Relaxed structures: TiNb4CN4

A uniaxial stress strained TiNb4CN4 along [100]. Positive strain is tensile. Indices refer to the conventional cell of the ordered crystal (C2/m). The atoms and the rest of the lattice relaxed, so that the only stress is the imposed one.

TiNb4CN4 (C2/m), relaxed in LDA (SIESTA):
{"group": "C2/m", "cell": {"a": 10.218, "b": 3.07, "c": 7.54, "beta": 119.63}, "sites": [["C", "2c", 0, 0, 0.5], ["N", "4i", 0.0942, 0.5, 0.9065], ["N", "4i", 0.1987, 0, 0.2943], ["Nb", "4i", 0.0953, 0.5, 0.3989], ["Nb", "4i", 0.1953, 0, 0.8018], ["Ti", "2a", 0, 0, 0]]}

TiNb4CN4 (C2/m), +1% uniaxial strain along [100], relaxed in r2SCAN (VASP):
{"group": "C2/m", "cell": {"a": 10.443, "b": 3.089, "c": 7.639, "beta": 120.0}, "sites": [["C", "2c", 0, 0, 0.5], ["N", "4i", 0.0945, 0.5, 0.9082], ["N", "4i", 0.1987, 0, 0.2968], ["Nb", "4i", 0.0919, 0.5, 0.399], ["Nb", "4i", 0.194, 0, 0.8009], ["Ti", "2a", 0, 0, 0]]}

TiNb4CN4 (C2/m), +1% uniaxial strain along [100], relaxed in PBEsol (VASP):
{"group": "C2/m", "cell": {"a": 10.35, "b": 3.07, "c": 7.565, "beta": 119.84}, "sites": [["C", "2c", 0, 0, 0.5], ["N", "4i", 0.0947, 0.5, 0.9068], ["N", "4i", 0.1992, 0, 0.2958], ["Nb", "4i", 0.0943, 0.5, 0.3983], ["Nb", "4i", 0.1953, 0, 0.8017], ["Ti", "2a", 0, 0, 0]]}

TiNb4CN4 (C2/m), +1% uniaxial strain along [100], relaxed in LDA (SIESTA):
{"group": "C2/m", "cell": {"a": 10.319, "b": 3.058, "c": 7.54, "beta": 119.89}, "sites": [["C", "2c", 0, 0, 0.5], ["N", "4i", 0.0939, 0.5, 0.9065], ["N", "4i", 0.1987, 0, 0.2947], ["Nb", "4i", 0.095, 0.5, 0.3991], ["Nb", "4i", 0.1955, 0, 0.8023], ["Ti", "2a", 0, 0, 0]]}

TiNb4CN4 (C2/m), +2% uniaxial strain along [100], relaxed in r2SCAN (VASP):
{"group": "C2/m", "cell": {"a": 10.547, "b": 3.079, "c": 7.642, "beta": 120.33}, "sites": [["C", "2c", 0, 0, 0.5], ["N", "4i", 0.0933, 0.5, 0.9074], ["N", "4i", 0.1985, 0, 0.2969], ["Nb", "4i", 0.0918, 0.5, 0.4], ["Nb", "4i", 0.195, 0, 0.8028], ["Ti", "2a", 0, 0, 0]]}

TiNb4CN4 (C2/m), +2% uniaxial strain along [100], relaxed in PBEsol (VASP):
{"group": "C2/m", "cell": {"a": 10.452, "b": 3.058, "c": 7.568, "beta": 120.13}, "sites": [["C", "2c", 0, 0, 0.5], ["N", "4i", 0.0943, 0.5, 0.9067], ["N", "4i", 0.1991, 0, 0.2961], ["Nb", "4i", 0.094, 0.5, 0.3987], ["Nb", "4i", 0.1956, 0, 0.8025], ["Ti", "2a", 0, 0, 0]]}

TiNb4CN4 (C2/m), +2% uniaxial strain along [100], relaxed in LDA (SIESTA):
{"group": "C2/m", "cell": {"a": 10.421, "b": 3.046, "c": 7.544, "beta": 120.18}, "sites": [["C", "2c", 0, 0, 0.5], ["N", "4i", 0.0936, 0.5, 0.9066], ["N", "4i", 0.1988, 0, 0.2952], ["Nb", "4i", 0.0946, 0.5, 0.3993], ["Nb", "4i", 0.1958, 0, 0.8031], ["Ti", "2a", 0, 0, 0]]}

TiNb4CN4 (C2/m), +3% uniaxial strain along [100], relaxed in r2SCAN (VASP):
{"group": "C2/m", "cell": {"a": 10.65, "b": 3.069, "c": 7.644, "beta": 120.66}, "sites": [["C", "2c", 0, 0, 0.5], ["N", "4i", 0.092, 0.5, 0.9064], ["N", "4i", 0.1981, 0, 0.2968], ["Nb", "4i", 0.092, 0.5, 0.4015], ["Nb", "4i", 0.1959, 0, 0.8048], ["Ti", "2a", 0, 0, 0]]}

TiNb4CN4 (C2/m), +3% uniaxial strain along [100], relaxed in PBEsol (VASP):
{"group": "C2/m", "cell": {"a": 10.555, "b": 3.047, "c": 7.572, "beta": 120.43}, "sites": [["C", "2c", 0, 0, 0.5], ["N", "4i", 0.0938, 0.5, 0.9063], ["N", "4i", 0.1989, 0, 0.2963], ["Nb", "4i", 0.0939, 0.5, 0.3994], ["Nb", "4i", 0.196, 0, 0.8033], ["Ti", "2a", 0, 0, 0]]}

TiNb4CN4 (C2/m), +3% uniaxial strain along [100], relaxed in LDA (SIESTA):
{"group": "C2/m", "cell": {"a": 10.524, "b": 3.035, "c": 7.547, "beta": 120.47}, "sites": [["C", "2c", 0, 0, 0.5], ["N", "4i", 0.0931, 0.5, 0.9061], ["N", "4i", 0.1984, 0, 0.2951], ["Nb", "4i", 0.0946, 0.5, 0.4002], ["Nb", "4i", 0.1962, 0, 0.8039], ["Ti", "2a", 0, 0, 0]]}

TiNb4CN4 (C2/m), +3% uniaxial strain along [100], other dimensions held, relaxed in r2SCAN (VASP):
{"group": "C2/m", "cell": {"a": 10.65, "b": 3.099, "c": 7.695, "beta": 120.43}, "sites": [["C", "2c", 0, 0, 0.5], ["N", "4i", 0.093, 0.5, 0.9071], ["N", "4i", 0.1985, 0, 0.2973], ["Nb", "4i", 0.0911, 0.5, 0.4005], ["Nb", "4i", 0.1951, 0, 0.8032], ["Ti", "2a", 0, 0, 0]]}

TiNb4CN4 (C2/m), +3% uniaxial strain along [100], other dimensions held, relaxed in PBEsol (VASP):
{"group": "C2/m", "cell": {"a": 10.555, "b": 3.082, "c": 7.62, "beta": 120.32}, "sites": [["C", "2c", 0, 0, 0.5], ["N", "4i", 0.0943, 0.5, 0.9065], ["N", "4i", 0.1991, 0, 0.2967], ["Nb", "4i", 0.0931, 0.5, 0.3992], ["Nb", "4i", 0.1957, 0, 0.8028], ["Ti", "2a", 0, 0, 0]]}

TiNb4CN4 (C2/m), +3% uniaxial strain along [100], other dimensions held, relaxed in LDA (SIESTA):
{"group": "C2/m", "cell": {"a": 10.524, "b": 3.07, "c": 7.593, "beta": 120.34}, "sites": [["C", "2c", 0, 0, 0.5], ["N", "4i", 0.0936, 0.5, 0.9064], ["N", "4i", 0.1987, 0, 0.2957], ["Nb", "4i", 0.0937, 0.5, 0.3996], ["Nb", "4i", 0.1959, 0, 0.8032], ["Ti", "2a", 0, 0, 0]]}
